Tetragonal VZn2Ge from first principles

VZn2Ge was built from HfZn2Ga (P4/mmm) by replacing Ga by Ge, then replacing Hf by V.

How was it computed?
The geometry is from PBEsol (VASP, 500 eV cutoff) under symmetry constraints. Single-point runs followed with r2SCAN (our DFT code). Values from the machine-learned potential SevenNet-0 and PBE (our DFT code) follow a separate relaxation.

Computing times, on virtual CPUs of a shared Intel Xeon (Granite Rapids) server
Method | k-points | One run
PBEsol (VASP) | 10×10×9 | not given
PBE (our DFT code) | 10×10×9 | 1.7 min on 1 CPU
r2SCAN (our DFT code) | 10×10×9 | 2 min on 1 CPU
SevenNet-0 | n/a | under 1 s on 1 CPU
One run is the wall time to compute the 4-atom cell from scratch, at fixed geometry with those k-points, plus any analysis of its bands, orbitals and charges, which differs between methods.

The density of states is a broadened average over interpolated bands, and can be 20% or more from the value at the Fermi level itself. The Fermi velocity is from interpolated bands, which at times puts it 10 to 20% too low. Bulk VZn2Ge was computed with parallel spins. At its relaxed geometry under PBEsol, the lower of two antiparallel starts ends within 15 meV per magnetic atom, so the true order is left open.

Where are the atoms?
Tetragonal, P4/mmm (No. 123), with a = 3.722 Å, c = 3.972 Å
Zn 2e (0, 1/2, 1/2)
Ge 1a (0, 0, 0)
V 1c (1/2, 1/2, 0)

What does the calculation predict?
Property | PBEsol | SevenNet-0 | r2SCAN | PBE
Formation energy (eV/atom) | −0.030 | −0.091 | n/a | n/a
Spin moment per atom (μB) | 0.15 | n/a | 0.41 | 0.23
Volume per atom (Å³) | 13.76 | 14.71 | n/a | 14.46
Bulk modulus (GPa) | n/a | 137 | n/a | n/a
Density of states at E_F (states/eV per atom) | 0.84 | n/a | 0.55 | 0.88
Mean Fermi velocity (10⁵ m/s) | 2.9 | n/a | 4.2 | 2.8

It has no band gap in PBEsol, and the states at the Fermi level are mainly V d.

What is known of its stability?
At 0 K, SevenNet-0 finds no imaginary vibration in a supercell of 32 atoms.